Relaxed structures: TaNb5Mo6

In TaNb5Mo6, one Nb atom in 10 (site 3 of 3) was replaced by Ti, Mn or Hf. All runs used one cell of 24 atoms, in which the atoms and the lattice relaxed.

TaNb5Mo6 (C2/m), relaxed in r2SCAN:
{"group": "C2/m", "cell": {"a": 7.885, "b": 13.642, "c": 4.557, "beta": 125.29}, "sites": [["Mo", "4i", 0.2496, 0.5, 0.2495], ["Mo", "8j", 0.2498, 0.3332, 0.7498], ["Nb", "2d", 0, 0.5, 0.5], ["Nb", "4g", 0, 0.3332, 0], ["Nb", "4h", 0, 0.1659, 0.5], ["Ta", "2a", 0, 0, 0]]}

TaNb5Mo6 (C2/m), relaxed in PBEsol:
{"group": "C2/m", "cell": {"a": 7.827, "b": 13.541, "c": 4.523, "beta": 125.28}, "sites": [["Mo", "4i", 0.2495, 0.5, 0.2494], ["Mo", "8j", 0.2498, 0.3331, 0.7498], ["Nb", "2d", 0, 0.5, 0.5], ["Nb", "4g", 0, 0.3332, 0], ["Nb", "4h", 0, 0.166, 0.5], ["Ta", "2a", 0, 0, 0]]}

Ti substituting for Nb (site 3 of 3) in TaNb5Mo6 (C2/m), 1 in 10, relaxed in r2SCAN:
24
Lattice="4.5432 6.4294 0 4.5452 -6.4308 0 -2.2716 -3.2147 -6.8127" pbc="T T T"
Nb 2.273 -6.43 -6.812
Mo 0 -4.825 -6.812
Ta 2.287 -3.216 -6.8
Ta 6.803 -3.215 -6.8
Mo 0.001 -1.605 -6.812
Nb 0 -3.215 -4.552
Ti 4.545 -3.216 -4.556
Nb 4.546 -6.414 -4.54
Mo 2.269 -4.825 -4.54
Mo 2.27 -1.604 -4.54
Mo 6.82 -1.606 -4.54
Nb 4.544 -0.017 -4.54
Mo 2.275 1.604 -4.54
Mo 4.546 -4.824 -2.272
Nb 2.287 -3.216 -2.285
Nb 6.802 -3.215 -2.285
Mo 0.002 -1.61 -2.273
Mo 4.543 -1.607 -2.272
Nb 2.272 0 -2.259
Nb 6.816 -0.001 -2.261
Mo 4.543 1.609 -2.273
Mo 6.818 -1.613 -0.001
Mo 6.815 1.611 -0.001
Nb 4.544 3.214 -0.002

Ti substituting for Nb (site 3 of 3) in TaNb5Mo6 (C2/m), 1 in 10, relaxed in PBEsol:
24
Lattice="4.5068 6.3783 0 4.5135 -6.3831 0 -2.2534 -3.1892 -6.7626" pbc="T T T"
Nb 2.258 -6.382 -6.762
Mo 4.513 -4.791 -6.762
Ta 2.269 -3.193 -6.751
Ta 6.755 -3.193 -6.751
Mo 4.51 -1.594 -6.762
Nb 4.513 -6.369 -4.507
Mo 2.257 -4.788 -4.506
Nb 0.002 -3.19 -4.517
Ti 4.512 -3.193 -4.52
Mo 2.256 -1.594 -4.506
Mo 6.767 -1.597 -4.506
Nb 4.51 -0.017 -4.507
Mo 2.254 1.592 -4.506
Mo 4.513 -4.787 -2.258
Nb 2.27 -3.193 -2.267
Nb 6.754 -3.193 -2.267
Mo 0.002 -1.598 -2.257
Mo 4.51 -1.599 -2.258
Mo 4.508 1.595 -2.257
Nb 2.255 -0.001 -2.245
Nb 6.765 -0.004 -2.246
Mo 2.255 -1.599 0
Mo 2.255 1.597 0
Nb 4.508 3.188 0

Mn substituting for Nb (site 3 of 3) in TaNb5Mo6 (C2/m), 1 in 10, relaxed in r2SCAN:
24
Lattice="4.5347 6.4028 0 4.5295 -6.3991 0 -2.2674 -3.2014 -6.7865" pbc="T T T"
Mo 0.003 -4.813 -6.78
Ta 2.274 -3.198 -6.773
Ta 6.788 -3.2 -6.773
Mo -0.006 -1.588 -6.78
Nb 2.266 0.001 -6.783
Mo 4.525 -4.77 -6.746
Mo 4.537 -1.627 -6.746
Nb 4.527 -6.374 -4.522
Mo 2.308 -4.778 -4.522
Nb -0.001 -3.2 -4.533
Mn 4.531 -3.199 -4.539
Mo 2.308 -1.618 -4.522
Mo 6.753 -1.62 -4.522
Nb 4.535 -0.023 -4.522
Mo 2.224 1.62 -4.522
Mo 4.525 -4.767 -2.302
Nb 2.278 -3.198 -2.281
Nb 6.783 -3.199 -2.281
Mo -0.006 -1.592 -2.272
Mo 4.537 -1.63 -2.302
Nb 2.266 0.001 -2.256
Mo 4.538 1.594 -2.272
Nb 6.798 0.003 -2.249
Nb 4.531 -3.199 -0.001

Mn substituting for Nb (site 3 of 3) in TaNb5Mo6 (C2/m), 1 in 10, relaxed in PBEsol:
24
Lattice="4.4999 6.3547 0 4.4991 -6.3541 0 -2.25 -3.1773 -6.7361" pbc="T T T"
Mo 0.005 -4.777 -6.73
Mo 4.494 -4.74 -6.699
Ta 2.26 -3.175 -6.722
Ta 6.739 -3.178 -6.722
Mo -0.005 -1.577 -6.73
Mo 4.505 -1.613 -6.699
Nb 2.25 0 -6.733
Nb 4.497 -6.328 -4.489
Mo 2.289 -4.746 -4.487
Nb 0 -3.177 -4.498
Mn 4.499 -3.177 -4.503
Mo 2.287 -1.604 -4.488
Mo 6.709 -1.607 -4.487
Nb 4.502 -0.025 -4.489
Mo 2.212 1.604 -4.488
Mo 4.494 -4.737 -2.282
Nb 2.265 -3.176 -2.265
Nb 6.734 -3.178 -2.265
Mo -0.005 -1.582 -2.255
Mo 4.505 -1.617 -2.282
Mo 4.505 1.582 -2.255
Nb 2.25 0 -2.24
Nb 6.749 0 -2.234
Nb 4.499 -3.177 -0.001

Hf substituting for Nb (site 3 of 3) in TaNb5Mo6 (C2/m), 1 in 10, relaxed in r2SCAN:
24
Lattice="4.5591 6.452 0 4.5637 -6.4552 0 -2.2796 -3.226 -6.8378" pbc="T T T"
Ta 2.286 -3.228 -6.834
Ta 6.839 -3.229 -6.834
Mo 2.251 -4.859 -4.557
Nb 0.001 -3.227 -4.569
Hf 4.563 -3.228 -4.57
Mo 2.25 -1.596 -4.557
Mo 6.874 -1.598 -4.557
Nb 0.002 0.002 -4.557
Nb 4.56 -0.003 -4.557
Mo 2.311 1.594 -4.557
Mo 4.567 -4.862 -2.254
Nb 2.286 -3.228 -2.283
Nb 6.84 -3.229 -2.283
Mo 0.004 -1.619 -2.279
Mo 4.558 -1.595 -2.254
Nb 2.281 -0.001 -2.264
Nb 6.842 -0.002 -2.27
Mo 4.557 1.618 -2.279
Nb 4.563 -3.228 0
Mo 2.278 -1.613 -0.002
Mo 6.846 -1.639 -0.027
Mo 2.283 1.611 -0.002
Mo 6.838 1.635 -0.027
Nb 4.56 3.225 -0.004

Hf substituting for Nb (site 3 of 3) in TaNb5Mo6 (C2/m), 1 in 10, relaxed in PBEsol:
24
Lattice="4.5231 6.401 0 4.5308 -6.4064 0 -2.2615 -3.2005 -6.7879" pbc="T T T"
Ta 2.267 -3.203 -6.785
Ta 6.79 -3.207 -6.785
Mo 2.239 -4.821 -4.523
Nb 0.002 -3.202 -4.534
Hf 4.529 -3.205 -4.535
Mo 2.237 -1.586 -4.523
Mo 6.819 -1.588 -4.523
Nb 0.001 0.001 -4.524
Nb 4.526 -0.003 -4.524
Mo 2.29 1.583 -4.523
Nb 2.267 -3.203 -2.265
Nb 6.791 -3.206 -2.265
Mo 0.003 -1.606 -2.263
Nb 2.263 -0.001 -2.251
Nb 6.79 -0.004 -2.255
Mo 4.524 1.603 -2.263
Mo 4.533 -4.823 -2.241
Mo 4.525 -1.586 -2.241
Nb 4.529 -3.205 0
Mo 2.262 -1.602 -0.002
Mo 6.794 -1.627 -0.025
Mo 2.265 1.599 -0.002
Mo 6.787 1.619 -0.025
Nb 4.525 3.199 -0.003
